Relaxed structures: SbI3

A uniaxial stress strained SbI3 along [11-20]. Positive strain is tensile. The atoms and the rest of the lattice relaxed, so that the only stress is the imposed one.

SbI3 (P63), -1.2% uniaxial strain along [11-20], relaxed in r2SCAN+D3(BJ) (VASP):
{"group": "P2_1", "cell": {"a": 7.397, "b": 7.2, "c": 7.469, "beta": 119.67}, "sites": [["I", "2a", 0.0201, 0.51, 0.3277], ["I", "2a", 0.3065, 0.5111, 0.9803], ["I", "2a", 0.3238, 0.0124, 0.3059], ["Sb", "2a", 0.3342, 0.3205, 0.6675]]}

SbI3 (P63), -1.2% uniaxial strain along [11-20], relaxed in rev-vdW-DF2 (VASP):
{"group": "P2_1", "cell": {"a": 7.302, "b": 6.961, "c": 7.383, "beta": 119.63}, "sites": [["I", "2a", 0.0074, 0.5158, 0.3185], ["I", "2a", 0.3112, 0.5172, 0.9934], ["I", "2a", 0.3155, 0.0188, 0.3106], ["Sb", "2a", 0.3341, 0.3022, 0.6674]]}

SbI3 (P63), -2.4% uniaxial strain along [11-20], relaxed in r2SCAN+D3(BJ) (VASP):
{"group": "P2_1", "cell": {"a": 7.307, "b": 7.24, "c": 7.458, "beta": 119.29}, "sites": [["I", "2a", 0.0189, 0.5085, 0.3286], ["I", "2a", 0.3079, 0.5108, 0.9821], ["I", "2a", 0.3204, 0.0136, 0.3064], ["Sb", "2a", 0.3354, 0.3211, 0.6683]]}

SbI3 (P63), -2.4% uniaxial strain along [11-20], relaxed in rev-vdW-DF2 (VASP):
{"group": "P2_1", "cell": {"a": 7.213, "b": 6.993, "c": 7.377, "beta": 119.24}, "sites": [["I", "2a", 0.0072, 0.5142, 0.3187], ["I", "2a", 0.3122, 0.517, 0.9948], ["I", "2a", 0.3128, 0.0203, 0.3108], ["Sb", "2a", 0.3348, 0.3025, 0.6682]]}

SbI3 (P63), -3.6% uniaxial strain along [11-20], relaxed in r2SCAN+D3(BJ) (VASP):
{"group": "P2_1", "cell": {"a": 7.217, "b": 7.269, "c": 7.447, "beta": 118.91}, "sites": [["I", "2a", 0.0174, 0.007, 0.3294], ["I", "2a", 0.3099, 0.0104, 0.9845], ["I", "2a", 0.3171, 0.5148, 0.3073], ["Sb", "2a", 0.3363, 0.8217, 0.669]]}

SbI3 (P63), -3.6% uniaxial strain along [11-20], relaxed in rev-vdW-DF2 (VASP):
{"group": "P2_1", "cell": {"a": 7.124, "b": 7.024, "c": 7.376, "beta": 118.82}, "sites": [["I", "2a", 0.0073, 0.5125, 0.3191], ["I", "2a", 0.3103, 0.0219, 0.311], ["I", "2a", 0.3133, 0.5168, 0.9959], ["Sb", "2a", 0.3355, 0.3028, 0.669]]}

SbI3 (P63), -3.6% uniaxial strain along [11-20], other dimensions held, relaxed in r2SCAN+D3(BJ) (VASP):
{"group": "P2_1", "cell": {"a": 7.217, "b": 7.17, "c": 7.42, "beta": 119.1}, "sites": [["I", "2a", 0.0162, 0.5088, 0.3272], ["I", "2a", 0.3097, 0.5116, 0.9853], ["I", "2a", 0.317, 0.0157, 0.3071], ["Sb", "2a", 0.3359, 0.3179, 0.6686]]}

SbI3 (P63), -3.6% uniaxial strain along [11-20], other dimensions held, relaxed in rev-vdW-DF2 (VASP):
{"group": "P2_1", "cell": {"a": 7.124, "b": 6.934, "c": 7.325, "beta": 119.1}, "sites": [["I", "2a", 0.0046, 0.5162, 0.3152], ["I", "2a", 0.3096, 0.0237, 0.3112], ["I", "2a", 0.3131, 0.5196, 0.9981], ["Sb", "2a", 0.3347, 0.2946, 0.6683]]}
